Relaxed structures: SnGe4Si7

In SnGe4Si7, a fraction x of the Ge atoms was replaced by C. Every composition used one cell of 12 atoms with 4 of these sites, and the atoms and the lattice relaxed.

SnGe2C2Si7 (Cm), relaxed in PBEsol (VASP):
{"group": "Cm", "cell": {"a": 13.758, "b": 3.603, "c": 8.749, "beta": 106.19}, "sites": [["C", "2a", 0.2074, 0, 0.4443], ["C", "2a", 0.2588, 0, 0.1019], ["Ge", "2a", 0.04, 0.5, 0.138], ["Ge", "2a", 0.3469, 0.5, 0.8035], ["Si", "2a", 0.0954, 0, 0.5351], ["Si", "2a", 0.1559, 0, 0.2163], ["Si", "2a", 0.2484, 0.5, 0.9906], ["Si", "2a", 0.2779, 0.5, 0.5161], ["Si", "2a", 0.3932, 0, 0.2413], ["Si", "2a", 0.4202, 0.5, 0.41], ["Si", "2a", 0.4559, 0, 0.8621], ["Sn", "2a", 0.0999, 0.5, 0.7407]]}

SnC4Si7 (Cm), relaxed in PBEsol (VASP):
{"group": "Cm", "cell": {"a": 13.013, "b": 3.143, "c": 8.337, "beta": 107.62}, "sites": [["C", "2a", 0.0413, 0.5, 0.1315], ["C", "2a", 0.2135, 0, 0.4461], ["C", "2a", 0.2585, 0, 0.0879], ["C", "2a", 0.3533, 0.5, 0.824], ["Si", "2a", 0.0962, 0, 0.5253], ["Si", "2a", 0.1392, 0, 0.1953], ["Si", "2a", 0.257, 0.5, 0.9612], ["Si", "2a", 0.2927, 0.5, 0.5556], ["Si", "2a", 0.4099, 0, 0.2106], ["Si", "2a", 0.42, 0.5, 0.4128], ["Si", "2a", 0.4391, 0, 0.8978], ["Sn", "2a", 0.0793, 0.5, 0.7519]]}
